Relaxed structures: ZnTe

Sheets with different numbers of (0001) layers were taken from layered ZnTe, stacked as in the bulk. Each sheet stands free in vacuum, and its atoms and in-plane lattice relaxed.

ZnTe (R-3m), relaxed in LDA (SIESTA):
{"group": "R-3m", "cell": {"a": 4.218, "c": 20.472}, "sites": [["Te", "6c", 0, 0, 0.2594], ["Zn", "6c", 0, 0, 0.1257]]}

A sheet of ZnTe (R-3m), 1 layer, relaxed in HSE06+D3 (VASP):
4
Lattice="4.2977 0 0 -2.1488 3.7219 0 0 0 16.8238" pbc="T T F"
Te 2.149 1.241 6.545
Zn 0 0 7.475
Zn 2.149 1.241 9.348
Te 0 0 10.279

A sheet of ZnTe (R-3m), 1 layer, relaxed in rVV10 (our DFT code):
4
Lattice="4.3451 0 0 -2.1725 3.7629 0 0 0 16.8238" pbc="T T F"
Te 2.173 1.254 6.501
Zn 0 0 7.46
Zn 2.173 1.254 9.364
Te 0 0 10.322

A sheet of ZnTe (R-3m), 1 layer, relaxed in r2SCAN+D3(BJ) (our DFT code):
4
Lattice="4.2744 0 0 -2.1372 3.7017 0 0 0 16.8238" pbc="T T F"
Te 2.137 1.234 6.546
Zn 0 0 7.493
Zn 2.137 1.234 9.33
Te 0 0 10.277

A sheet of ZnTe (R-3m), 1 layer, relaxed in LDA (SIESTA):
4
Lattice="4.2074 0 0 -2.1037 3.6437 0 0 0 16.8238" pbc="T T F"
Te 2.104 1.215 6.514
Zn 0 0 7.574
Zn 2.104 1.215 9.25
Te 0 0 10.309

A sheet of ZnTe (R-3m), 2 layers, relaxed in HSE06+D3 (VASP):
8
Lattice="4.2992 0 0 -2.1496 3.7232 0 0 0 23.8381" pbc="T T F"
Te 2.15 1.241 6.501
Zn 0 0 7.427
Zn 2.15 1.241 9.307
Te 0 0 10.229
Te 0 2.482 13.609
Zn 2.15 1.241 14.531
Zn 0 2.482 16.411
Te 2.15 1.241 17.337

A sheet of ZnTe (R-3m), 2 layers, relaxed in rVV10 (our DFT code):
8
Lattice="4.3504 0 0 -2.1752 3.7675 0 0 0 23.8381" pbc="T T F"
Te 2.175 1.256 6.489
Zn 0 0 7.444
Zn 2.175 1.256 9.355
Te 0 0 10.311
Te 0 2.512 13.527
Zn 2.175 1.256 14.483
Zn 0 2.512 16.394
Te 2.175 1.256 17.349

A sheet of ZnTe (R-3m), 2 layers, relaxed in r2SCAN+D3(BJ) (our DFT code):
8
Lattice="4.2748 0 0 -2.1374 3.7021 0 0 0 23.8381" pbc="T T F"
Te 2.137 1.234 6.524
Zn 0 0 7.471
Zn 2.137 1.234 9.309
Te 0 0 10.251
Te 0 2.468 13.587
Zn 2.137 1.234 14.529
Zn 0 2.468 16.367
Te 2.137 1.234 17.314

A sheet of ZnTe (R-3m), 2 layers, relaxed in LDA (SIESTA):
8
Lattice="4.2124 0 0 -2.1062 3.6481 0 0 0 23.8381" pbc="T T F"
Te 2.106 1.216 6.604
Zn 0 0 7.662
Zn 2.106 1.216 9.339
Te 0 0 10.401
Te 0 2.432 13.437
Zn 2.106 1.216 14.499
Zn 0 2.432 16.176
Te 2.106 1.216 17.234

A sheet of ZnTe (R-3m), 3 layers, relaxed in HSE06+D3 (VASP):
12
Lattice="4.2984 0 0 -2.1492 3.7225 0 0 0 30.8524" pbc="T T F"
Te 2.149 1.241 6.489
Zn 0 0 7.419
Zn 2.149 1.241 9.291
Te 0 0 10.216
Te 0 2.482 13.566
Zn 2.149 1.241 14.49
Zn 0 2.482 16.362
Te 2.149 1.241 17.287
Te 0 0 20.637
Zn 0 2.482 21.562
Zn 0 0 23.434
Te 0 2.482 24.364

A sheet of ZnTe (R-3m), 3 layers, relaxed in rVV10 (our DFT code):
12
Lattice="4.3528 0 0 -2.1764 3.7696 0 0 0 30.8524" pbc="T T F"
Te 2.176 1.257 6.488
Zn 0 0 7.441
Zn 2.176 1.257 9.354
Te 0 0 10.308
Te 0 2.513 13.515
Zn 2.176 1.257 14.472
Zn 0 2.513 16.381
Te 2.176 1.257 17.337
Te 0 0 20.544
Zn 0 2.513 21.498
Zn 0 0 23.411
Te 0 2.513 24.364

A sheet of ZnTe (R-3m), 3 layers, relaxed in r2SCAN+D3(BJ) (our DFT code):
12
Lattice="4.2752 0 0 -2.1376 3.7024 0 0 0 30.8524" pbc="T T F"
Te 2.138 1.234 6.509
Zn 0 0 7.456
Zn 2.138 1.234 9.294
Te 0 0 10.236
Te 0 2.468 13.565
Zn 2.138 1.234 14.507
Zn 0 2.468 16.345
Te 2.138 1.234 17.287
Te 0 0 20.616
Zn 0 2.468 21.559
Zn 0 0 23.397
Te 0 2.468 24.343

A sheet of ZnTe (R-3m), 3 layers, relaxed in LDA (SIESTA):
12
Lattice="4.2151 0 0 -2.1076 3.6504 0 0 0 30.8524" pbc="T T F"
Te 2.108 1.217 6.716
Zn 0 0 7.773
Zn 2.108 1.217 9.451
Te 0 0 10.511
Te 0 2.434 13.527
Zn 2.108 1.217 14.588
Zn 0 2.434 16.264
Te 2.108 1.217 17.325
Te 0 0 20.341
Zn 0 2.434 21.402
Zn 0 0 23.08
Te 0 2.434 24.136
